BiAs2SbSe2Te4 (Pm)

BiAs2SbSe2Te4 was modelled from Bi3SbSe2Te4 (R3m; itself made from Bi2Te3 by substitution) by replacing 66.7% of the Bi by As in an ordered pattern.

How was it computed?
The geometry is from HSE06+D3 (VASP, 450 eV cutoff) under symmetry constraints. Values from r2SCAN+D3(BJ) (VASP) follow a separate relaxation.

Computing times, on virtual CPUs of a shared Intel Xeon server
Method | k-points | One run
HSE06+D3 (VASP) | 3×2×1 | 4.6 min on 12 CPUs
r2SCAN+D3(BJ) (VASP) | 5×3×1 | 7.3 min on 2 CPUs
LAK (VASP) | 5×3×1 | 33 min on 1 CPU
MGGAC (VASP) | 5×3×1 | 11 min on 1 CPU
B1WC (VASP) | 3×2×1 | 3.5 min on 12 CPUs
One run is the wall time to compute the 20-atom cell from scratch, at fixed geometry with those k-points, plus any analysis of its bands, orbitals and charges, which differs between methods. Semilocal runs correct the energies, forces and stresses of HSE06+D3 (VASP) for a coarse k-mesh, and a single run's time leaves them out.

Spin-orbit coupling is left out of the properties listed below, though the crystal holds Bi, Sb and Te. HSE06+D3 (VASP): In tests on layered crystals, this functional mostly had a layer's own lattice within 1%, but put the layers 2 to 3% too far apart. The HSE06+D3 k-mesh is coarse, which can put its gap about 0.1 eV off.

Where are the atoms?
The crystal is monoclinic (Pm). Its primitive cell in POSCAR format:
BiAs2SbSe2Te4
1.0
-2.0325 -3.5204 0
-6.2608 3.6147 0.0153
2.1225 -1.2254 -19.8037
Se Sb Te As Bi
4 2 8 4 2
Direct
0 0.0797 0.322
0.5 0.6492 0.3355
0.5 0.0948 0.8362
0 0.6422 0.8175
0 0.6809 0.1012
0.5 0.1909 0.0882
0.5 0.8925 0.1817
0 0.3868 0.1831
0 0.9816 0.989
0.5 0.4797 0.9893
0 0.9408 0.6879
0.5 0.3879 0.6822
0.5 0.0145 0.4984
0 0.5159 0.4941
0 0.2575 0.9128
0.5 0.7944 0.8797
0 0.2037 0.6052
0 0.8 0.4068
0.5 0.7154 0.5978
0.5 0.2914 0.3914

What is known of its stability?
Its HSE06+D3 energy of mixing from Bi3SbSe2Te4 and As3SbSe2Te4 in the R3m structure is +19 meV/atom.

What does the calculation predict?
Band gap (eV): HSE06+D3 gives 0.57, r2SCAN+D3(BJ) gives 0.37
Formation energy (eV/atom): r2SCAN+D3(BJ) gives −0.094
Volume per atom (Å³): HSE06+D3 gives 29.09, r2SCAN+D3(BJ) gives 29.23
Harmonic-mean electron mass (m_e): r2SCAN+D3(BJ) gives 0.344

G0W0@r2SCAN in the program VASP has no result, as it failed a test of convergence.